Relaxed structures: Mg3Cd3S2Se4

One point defect at a time was put into Mg3Cd3S2Se4: Cd-on-Mg antisite (next to 3 S and 1 Se); Se-on-S antisite (next to 4 Mg); Se interstitial. The perfect cell has 36 atoms. Its lattice was held, and the atoms relaxed.

Mg3Cd3S2Se4 (P3m1), relaxed in HSE06:
{"group": "P3m1", "cell": {"a": 4.227, "c": 20.519}, "sites": [["Cd", "1a", 0, 0, 0.1592], ["Cd", "1b", "1/3", "2/3", 0.336], ["Cd", "1b", "1/3", "2/3", 0.9961], ["Mg", "1a", 0, 0, 0.5094], ["Mg", "1a", 0, 0, 0.8261], ["Mg", "1b", "1/3", "2/3", 0.6751], ["S", "1a", 0, 0, 0.0347], ["S", "1a", 0, 0, 0.7069], ["Se", "1a", 0, 0, 0.3832], ["Se", "1b", "1/3", "2/3", 0.2063], ["Se", "1b", "1/3", "2/3", 0.5493], ["Se", "1b", "1/3", "2/3", 0.8661]]}

A neutral Cd-on-Mg antisite (next to 3 S and 1 Se) in Mg3Cd3S2Se4 (P3m1), 36-atom cell, relaxed in HSE06:
{"group": "P31m", "cell": {"a": 7.321, "c": 20.519}, "sites": [["Cd", "1a", 0, 0, 0.0039], ["Cd", "1a", 0, 0, 0.3263], ["Cd", "1a", 0, 0, 0.6636], ["Cd", "2b", "1/3", "2/3", 0.0029], ["Cd", "2b", "1/3", "2/3", 0.665], ["Cd", "3c", 0, 0.3324, 0.8407], ["Mg", "2b", "1/3", "2/3", 0.3249], ["Mg", "3c", 0, 0.3342, 0.1727], ["Mg", "3c", 0, 0.3362, 0.4917], ["S", "3c", 0, 0.3328, 0.9649], ["S", "3c", 0, 0.3419, 0.2917], ["Se", "1a", 0, 0, 0.1337], ["Se", "1a", 0, 0, 0.4553], ["Se", "1a", 0, 0, 0.7932], ["Se", "2b", "1/3", "2/3", 0.1326], ["Se", "2b", "1/3", "2/3", 0.4508], ["Se", "2b", "1/3", "2/3", 0.7943], ["Se", "3c", 0, 0.3344, 0.6175]]}

A neutral Cd-on-Mg antisite (next to 3 S and 1 Se) in Mg3Cd3S2Se4 (P3m1), 36-atom cell, relaxed in PBEsol:
{"group": "P31m", "cell": {"a": 7.275, "c": 20.372}, "sites": [["Cd", "1a", 0, 0, 0.0026], ["Cd", "1a", 0, 0, 0.3263], ["Cd", "1a", 0, 0, 0.6647], ["Cd", "2b", "1/3", "2/3", 0.0021], ["Cd", "2b", "1/3", "2/3", 0.6659], ["Cd", "3c", 0, 0.3326, 0.8409], ["Mg", "2b", "1/3", "2/3", 0.3245], ["Mg", "3c", 0, 0.3335, 0.1718], ["Mg", "3c", 0, 0.3363, 0.4924], ["S", "3c", 0, 0.333, 0.9648], ["S", "3c", 0, 0.3395, 0.2916], ["Se", "1a", 0, 0, 0.132], ["Se", "1a", 0, 0, 0.4553], ["Se", "1a", 0, 0, 0.7939], ["Se", "2b", "1/3", "2/3", 0.1316], ["Se", "2b", "1/3", "2/3", 0.4509], ["Se", "2b", "1/3", "2/3", 0.7948], ["Se", "3c", 0, 0.3343, 0.6188]]}

A neutral Cd-on-Mg antisite (next to 3 S and 1 Se) in Mg3Cd3S2Se4 (P3m1), 36-atom cell, relaxed in r2SCAN:
{"group": "P31m", "cell": {"a": 7.307, "c": 20.524}, "sites": [["Cd", "1a", 0, 0, 0.0042], ["Cd", "1a", 0, 0, 0.3262], ["Cd", "1a", 0, 0, 0.6638], ["Cd", "2b", "1/3", "2/3", 0.0029], ["Cd", "2b", "1/3", "2/3", 0.6653], ["Cd", "3c", 0, 0.3323, 0.8409], ["Mg", "2b", "1/3", "2/3", 0.3252], ["Mg", "3c", 0, 0.3344, 0.1725], ["Mg", "3c", 0, 0.3362, 0.4918], ["S", "3c", 0, 0.3326, 0.9649], ["S", "3c", 0, 0.3423, 0.2915], ["Se", "1a", 0, 0, 0.1338], ["Se", "1a", 0, 0, 0.4552], ["Se", "1a", 0, 0, 0.7931], ["Se", "2b", "1/3", "2/3", 0.1324], ["Se", "2b", "1/3", "2/3", 0.4509], ["Se", "2b", "1/3", "2/3", 0.7943], ["Se", "3c", 0, 0.3345, 0.6174]]}

A neutral Se-on-S antisite (next to 4 Mg) in Mg3Cd3S2Se4 (P3m1), 36-atom cell, relaxed in HSE06:
{"group": "P31m", "cell": {"a": 7.321, "c": 20.519}, "sites": [["Cd", "1a", 0, 0, 0.8414], ["Cd", "2b", "1/3", "2/3", 0.8399], ["Cd", "3c", 0, 0.6654, 0.0027], ["Cd", "3c", 0, 0.6685, 0.6644], ["Mg", "1a", 0, 0, 0.1694], ["Mg", "1a", 0, 0, 0.4896], ["Mg", "2b", "1/3", "2/3", 0.1731], ["Mg", "2b", "1/3", "2/3", 0.4928], ["Mg", "3c", 0, 0.6549, 0.3269], ["S", "1a", 0, 0, 0.9655], ["S", "2b", "1/3", "2/3", 0.2926], ["S", "2b", "1/3", "2/3", 0.9641], ["Se", "1a", 0, 0, 0.2939], ["Se", "1a", 0, 0, 0.6159], ["Se", "2b", "1/3", "2/3", 0.6183], ["Se", "3c", 0, 0.6641, 0.4523], ["Se", "3c", 0, 0.6647, 0.1325], ["Se", "3c", 0, 0.6676, 0.7937]]}

A neutral Se-on-S antisite (next to 4 Mg) in Mg3Cd3S2Se4 (P3m1), 36-atom cell, relaxed in PBEsol:
{"group": "P31m", "cell": {"a": 7.275, "c": 20.372}, "sites": [["Cd", "1a", 0, 0, 0.8417], ["Cd", "2b", "1/3", "2/3", 0.84], ["Cd", "3c", 0, 0.6653, 0.0016], ["Cd", "3c", 0, 0.6689, 0.6654], ["Mg", "1a", 0, 0, 0.1684], ["Mg", "1a", 0, 0, 0.4901], ["Mg", "2b", "1/3", "2/3", 0.1721], ["Mg", "2b", "1/3", "2/3", 0.4938], ["Mg", "3c", 0, 0.6547, 0.3266], ["S", "1a", 0, 0, 0.9654], ["S", "2b", "1/3", "2/3", 0.2922], ["S", "2b", "1/3", "2/3", 0.9639], ["Se", "1a", 0, 0, 0.2937], ["Se", "1a", 0, 0, 0.6171], ["Se", "2b", "1/3", "2/3", 0.6199], ["Se", "3c", 0, 0.6639, 0.4526], ["Se", "3c", 0, 0.6646, 0.131], ["Se", "3c", 0, 0.6678, 0.7944]]}

A neutral Se-on-S antisite (next to 4 Mg) in Mg3Cd3S2Se4 (P3m1), 36-atom cell, relaxed in r2SCAN:
{"group": "P31m", "cell": {"a": 7.307, "c": 20.524}, "sites": [["Cd", "1a", 0, 0, 0.8416], ["Cd", "2b", "1/3", "2/3", 0.84], ["Cd", "3c", 0, 0.6653, 0.0027], ["Cd", "3c", 0, 0.6686, 0.6647], ["Mg", "1a", 0, 0, 0.1692], ["Mg", "1a", 0, 0, 0.4898], ["Mg", "2b", "1/3", "2/3", 0.1729], ["Mg", "2b", "1/3", "2/3", 0.493], ["Mg", "3c", 0, 0.6552, 0.3271], ["S", "1a", 0, 0, 0.9655], ["S", "2b", "1/3", "2/3", 0.2924], ["S", "2b", "1/3", "2/3", 0.964], ["Se", "1a", 0, 0, 0.2936], ["Se", "1a", 0, 0, 0.6158], ["Se", "2b", "1/3", "2/3", 0.6183], ["Se", "3c", 0, 0.6641, 0.4524], ["Se", "3c", 0, 0.6646, 0.1323], ["Se", "3c", 0, 0.6678, 0.7937]]}

A neutral Se interstitial in Mg3Cd3S2Se4 (P3m1), 36-atom cell, relaxed in HSE06:
37
Lattice="0 7.3207 0 -6.3399 -3.6603 0 0 0 20.5185" pbc="T T T"
Cd -2.115 1.181 0.02
Cd -6.299 1.255 0.02
Se -5.116 -1.918 2.133
Se -2.216 1.118 2.675
Se -6.295 1.374 2.675
Mg -1.599 3.372 3.647
Mg -0.099 0.02 3.651
Mg -4.286 0.09 3.651
Se -3.749 4.614 3.915
S -0.192 0.051 6.086
S -4.359 0.155 6.086
S -2.044 3.629 6.095
Mg -4.348 -2.361 6.54
Mg -2.235 1.252 6.778
Mg -0.08 4.983 6.778
Se -4.296 -2.391 9.14
Se -2.192 1.262 9.331
Se -0.068 4.941 9.331
Mg -4.302 0.008 10.047
Mg -0.037 0.075 10.047
Mg -2.213 3.727 10.018
Se -4.278 0.002 12.624
Se -0.02 0.057 12.624
Se -2.195 3.716 12.594
Cd -2.164 1.268 13.494
Cd -0.06 4.914 13.494
Cd -4.266 -2.408 13.646
Se -2.135 1.269 16.152
Se -0.045 4.888 16.152
Se -4.236 -2.426 16.289
Cd -0.066 -0.006 17.093
Cd -4.247 0.074 17.093
Cd -2.098 3.661 17.197
S -0.043 -0.018 19.631
S -4.225 0.06 19.631
S -2.069 3.644 19.758
Cd -4.21 4.88 20.184

A neutral Se interstitial in Mg3Cd3S2Se4 (P3m1), 36-atom cell, relaxed in PBEsol:
37
Lattice="0 7.2745 0 -6.2999 -3.6373 0 0 0 20.3721" pbc="T T T"
Cd -6.23 1.232 0.005
Cd -2.074 1.155 0.005
Se -5.1 -1.896 2.058
Se -2.202 1.093 2.631
Se -6.24 1.375 2.631
Mg -0.074 0.033 3.61
Mg -4.258 0.061 3.61
Mg -1.567 3.338 3.578
Se -3.719 4.581 3.881
S -0.214 0.075 6.043
S -4.364 0.161 6.043
S -2.071 3.63 6.03
Mg -4.343 -2.333 6.489
Mg -2.257 1.258 6.723
Mg -0.11 4.976 6.723
Se -4.279 -2.37 9.075
Se -2.19 1.264 9.272
Se -0.082 4.915 9.272
Mg -4.287 0.011 9.991
Mg -0.045 0.083 9.991
Mg -2.215 3.713 9.971
Se -2.185 3.695 12.536
Se -4.25 -0.006 12.561
Se -0.012 0.059 12.561
Cd -2.149 1.258 13.411
Cd -0.056 4.883 13.411
Cd -4.238 -2.394 13.593
Se -2.114 1.262 16.04
Se -0.042 4.85 16.04
Se -4.203 -2.414 16.205
Cd -0.067 -0.014 16.973
Cd -4.213 0.079 16.973
Cd -2.075 3.632 17.092
S -4.172 0.049 19.484
S -0.02 7.24 19.484
S -2.025 3.603 19.623
Cd -4.155 4.833 20.018

A neutral Se interstitial in Mg3Cd3S2Se4 (P3m1), 36-atom cell, relaxed in r2SCAN:
37
Lattice="0 7.3073 0 -6.3283 -3.6536 0 0 0 20.5236" pbc="T T T"
Cd -6.264 1.244 0.034
Cd -2.092 1.163 0.034
Se -5.104 -1.916 2.087
Se -2.217 1.116 2.683
Se -6.286 1.376 2.683
Mg -0.083 0.034 3.643
Mg -4.282 0.069 3.643
Mg -1.61 3.374 3.641
Se -3.753 4.612 3.91
S -0.206 0.06 6.084
S -4.366 0.162 6.084
S -2.056 3.632 6.097
Mg -4.351 -2.35 6.545
Mg -2.247 1.253 6.786
Mg -0.091 4.986 6.786
Se -4.295 -2.383 9.142
Se -2.195 1.265 9.337
Se -0.075 4.936 9.337
Mg -2.218 3.726 10.028
Mg -4.301 0.01 10.055
Mg -0.042 0.08 10.055
Se -4.272 -0.006 12.628
Se -0.014 0.062 12.628
Se -2.2 3.715 12.597
Cd -2.162 1.267 13.492
Cd -0.061 4.906 13.492
Cd -4.259 -2.403 13.682
Se -2.124 1.267 16.144
Se -0.042 4.873 16.144
Se -4.219 -2.426 16.316
Cd -0.07 -0.015 17.095
Cd -4.233 0.082 17.095
Cd -2.078 3.645 17.218
S -4.199 0.059 19.628
S -0.034 7.274 19.628
S -2.037 3.621 19.771
Cd -4.182 4.859 20.158
